Relaxed structures: Ru3Sb4

A uniaxial stress strained Ru3Sb4 along [010]. Positive strain is tensile. The atoms and the rest of the lattice relaxed, so that the only stress is the imposed one.

Ru3Sb4 (C2/m), +0.75% uniaxial strain along [010], relaxed in PBEsol (VASP):
{"group": "C2/m", "cell": {"a": 12.44, "b": 4.133, "c": 5.512, "beta": 104.81}, "sites": [["Ru", "2a", 0, 0, 0], ["Ru", "4i", 0.2288, 0, 0.3257], ["Sb", "4i", 0.0759, 0.5, 0.3146], ["Sb", "4i", 0.1734, 0, 0.8226]]}

Ru3Sb4 (C2/m), +1.5% uniaxial strain along [010], relaxed in PBEsol (VASP):
{"group": "C2/m", "cell": {"a": 12.419, "b": 4.163, "c": 5.486, "beta": 104.79}, "sites": [["Ru", "2a", 0, 0, 0], ["Ru", "4i", 0.2287, 0, 0.326], ["Sb", "4i", 0.0756, 0.5, 0.3136], ["Sb", "4i", 0.1736, 0, 0.821]]}

Ru3Sb4 (C2/m), +2.25% uniaxial strain along [010], relaxed in PBEsol (VASP):
{"group": "C2/m", "cell": {"a": 12.401, "b": 4.194, "c": 5.462, "beta": 104.78}, "sites": [["Ru", "2a", 0, 0, 0], ["Ru", "4i", 0.2287, 0, 0.3262], ["Sb", "4i", 0.0754, 0.5, 0.3126], ["Sb", "4i", 0.1737, 0, 0.8194]]}

Ru3Sb4 (C2/m), +2.25% uniaxial strain along [010], other dimensions held, relaxed in PBEsol (VASP):
{"group": "C2/m", "cell": {"a": 12.463, "b": 4.194, "c": 5.538, "beta": 104.86}, "sites": [["Ru", "2a", 0, 0, 0], ["Ru", "4i", 0.2293, 0, 0.3259], ["Sb", "4i", 0.0766, 0.5, 0.3124], ["Sb", "4i", 0.1738, 0, 0.8223]]}
